Relaxed structures: Pt8Ag

Films of Pt8Ag with (0001) faces were cut to different thicknesses. Each has the bulk's composition, and bare surfaces. Indices refer to the conventional cell of the ordered crystal (P-31m). On the cubic axes of the simpler crystal in which Ag and Pt aren't told apart, (0001) is of the type {111}. The in-plane lattice was held at the bulk's, and all atoms relaxed.

Pt8Ag (P-31m), relaxed in PBEsol:
{"group": "P-31m", "cell": {"a": 4.81, "c": 6.803}, "sites": [["Ag", "1a", 0, 0, 0], ["Pt", "2c", "1/3", "2/3", 0], ["Pt", "6k", 0, 0.3348, 0.3329]]}

Pt8Ag (P-31m), relaxed in r2SCAN+SOC:
{"group": "P-31m", "cell": {"a": 4.841, "c": 6.849}, "sites": [["Ag", "1a", 0, 0, 0], ["Pt", "2c", "1/3", "2/3", 0], ["Pt", "6k", 0, 0.3351, 0.3331]]}

The (0001) surface of Pt8Ag (P-31m), 6.8 Å film, relaxed in r2SCAN:
9
Lattice="4.8392 0 0 -2.4196 4.1908 0 0 0 17.5286" pbc="T T F"
Pt 3.21 0 6.482
Pt 0.815 1.411 6.482
Pt -1.605 2.78 6.482
Ag 0 0 8.764
Pt 2.42 1.397 8.764
Pt 0 2.794 8.764
Pt 1.63 0 11.046
Pt -0.815 1.411 11.046
Pt 1.605 2.78 11.046

The (0001) surface of Pt8Ag (P-31m), 6.8 Å film, relaxed in PBEsol:
9
Lattice="4.8098 0 0 -2.4049 4.1654 0 0 0 17.5286" pbc="T T F"
Pt 3.196 0 6.499
Pt 0.807 1.398 6.499
Pt -1.598 2.768 6.499
Ag 0 0 8.764
Pt 2.405 1.388 8.764
Pt 0 2.777 8.764
Pt 1.614 0 11.03
Pt -0.807 1.398 11.03
Pt 1.598 2.768 11.03

The (0001) surface of Pt8Ag (P-31m), 6.8 Å film, relaxed in r2SCAN+SOC:
9
Lattice="4.8407 0 0 -2.4204 4.1922 0 0 0 17.5286" pbc="T T F"
Pt 3.204 0 6.479
Pt 0.818 1.417 6.479
Pt -1.602 2.775 6.479
Ag 0 0 8.764
Pt 2.42 1.397 8.764
Pt 0 2.795 8.764
Pt 1.637 0 11.049
Pt -0.818 1.417 11.049
Pt 1.602 2.775 11.049

The (0001) surface of Pt8Ag (P-31m), 13.6 Å film, relaxed in r2SCAN:
18
Lattice="4.8392 0 0 -2.4196 4.1908 0 0 0 24.3301" pbc="T T F"
Pt 3.19 0 6.462
Pt 0.825 1.428 6.462
Pt -1.595 2.763 6.462
Ag 0 0 8.717
Pt 2.42 1.397 8.783
Pt 0 2.794 8.783
Pt 1.606 0 11.026
Pt -0.803 1.391 11.026
Pt 1.617 2.8 11.026
Pt 3.233 0 13.304
Pt 0.803 1.391 13.304
Pt -1.617 2.8 13.304
Pt 2.42 1.397 15.547
Pt 0 2.794 15.547
Ag 0 0 15.613
Pt 1.649 0 17.868
Pt -0.825 1.428 17.868
Pt 1.595 2.763 17.868

The (0001) surface of Pt8Ag (P-31m), 13.6 Å film, relaxed in PBEsol:
18
Lattice="4.8098 0 0 -2.4049 4.1654 0 0 0 24.3301" pbc="T T F"
Pt 3.182 0 6.501
Pt 0.814 1.409 6.501
Pt -1.591 2.756 6.501
Ag 0 0 8.75
Pt 2.405 1.388 8.793
Pt 0 2.777 8.793
Pt 1.6 0 11.033
Pt -0.8 1.386 11.033
Pt 1.605 2.78 11.033
Pt 3.21 0 13.298
Pt 0.8 1.386 13.298
Pt -1.605 2.78 13.298
Pt 2.405 1.388 15.537
Pt 0 2.777 15.537
Ag 0 0 15.58
Pt 1.627 0 17.829
Pt -0.814 1.409 17.829
Pt 1.591 2.756 17.829

The (0001) surface of Pt8Ag (P-31m), 13.6 Å film, relaxed in r2SCAN+SOC:
18
Lattice="4.8407 0 0 -2.4204 4.1922 0 0 0 24.3301" pbc="T T F"
Pt 3.195 0 6.463
Pt 0.823 1.425 6.463
Pt -1.598 2.767 6.463
Ag 0 0 8.728
Pt 2.42 1.397 8.769
Pt 0 2.795 8.769
Pt 1.613 0 11.027
Pt -0.806 1.397 11.027
Pt 1.614 2.795 11.027
Pt 3.228 0 13.303
Pt 0.806 1.397 13.303
Pt -1.614 2.795 13.303
Ag 0 0 15.602
Pt 2.42 1.397 15.561
Pt 0 2.795 15.561
Pt 1.646 0 17.868
Pt -0.823 1.425 17.868
Pt 1.598 2.767 17.868

The (0001) surface of Pt8Ag (P-31m), 20.4 Å film, relaxed in r2SCAN:
27
Lattice="4.8392 0 0 -2.4196 4.1908 0 0 0 31.1316" pbc="T T F"
Pt 3.192 0 6.44
Pt 0.824 1.427 6.44
Pt -1.596 2.764 6.44
Ag 0 0 8.698
Pt 2.42 1.397 8.753
Pt 0 2.794 8.753
Pt 1.611 0 10.999
Pt -0.805 1.395 10.999
Pt 1.614 2.796 10.999
Pt 3.221 0 13.282
Pt 0.809 1.401 13.282
Pt -1.611 2.79 13.282
Ag 0 0 15.566
Pt 2.42 1.397 15.566
Pt 0 2.794 15.566
Pt 1.618 0 17.849
Pt -0.809 1.401 17.849
Pt 1.611 2.79 17.849
Pt 3.228 0 20.133
Pt 0.805 1.395 20.133
Pt -1.614 2.796 20.133
Ag 0 0 22.434
Pt 2.42 1.397 22.378
Pt 0 2.794 22.378
Pt 1.648 0 24.691
Pt -0.824 1.427 24.691
Pt 1.596 2.764 24.691

The (0001) surface of Pt8Ag (P-31m), 20.4 Å film, relaxed in PBEsol:
27
Lattice="4.8098 0 0 -2.4049 4.1654 0 0 0 31.1316" pbc="T T F"
Pt 3.182 0 6.5
Pt 0.814 1.41 6.5
Pt -1.591 2.756 6.5
Ag 0 0 8.751
Pt 2.405 1.388 8.787
Pt 0 2.777 8.787
Pt 1.604 0 11.028
Pt -0.802 1.39 11.028
Pt 1.603 2.776 11.028
Pt 3.202 0 13.297
Pt 0.804 1.392 13.297
Pt -1.601 2.773 13.297
Ag 0 0 15.566
Pt 2.405 1.388 15.566
Pt 0 2.777 15.566
Pt 1.608 0 17.835
Pt -0.804 1.392 17.835
Pt 1.601 2.773 17.835
Pt 3.205 0 20.104
Pt 0.802 1.39 20.104
Pt -1.603 2.776 20.104
Pt 2.405 1.388 22.345
Pt 0 2.777 22.345
Ag 0 0 22.381
Pt 1.628 0 24.631
Pt -0.814 1.41 24.631
Pt 1.591 2.756 24.631

The (0001) surface of Pt8Ag (P-31m), 20.4 Å film, relaxed in r2SCAN+SOC:
27
Lattice="4.8407 0 0 -2.4204 4.1922 0 0 0 31.1316" pbc="T T F"
Pt 3.194 0 6.437
Pt 0.823 1.426 6.437
Pt -1.597 2.766 6.437
Ag 0 0 8.702
Pt 2.42 1.397 8.742
Pt 0 2.795 8.742
Pt 1.615 0 11
Pt -0.808 1.399 11
Pt 1.613 2.793 11
Pt 3.22 0 13.282
Pt 0.81 1.403 13.282
Pt -1.61 2.789 13.282
Ag 0 0 15.566
Pt 2.42 1.397 15.566
Pt 0 2.795 15.566
Pt 1.62 0 17.849
Pt -0.81 1.403 17.849
Pt 1.61 2.789 17.849
Pt 3.225 0 20.132
Pt 0.808 1.399 20.132
Pt -1.613 2.793 20.132
Ag 0 0 22.429
Pt 2.42 1.397 22.39
Pt 0 2.795 22.39
Pt 1.647 0 24.695
Pt -0.823 1.426 24.695
Pt 1.597 2.766 24.695
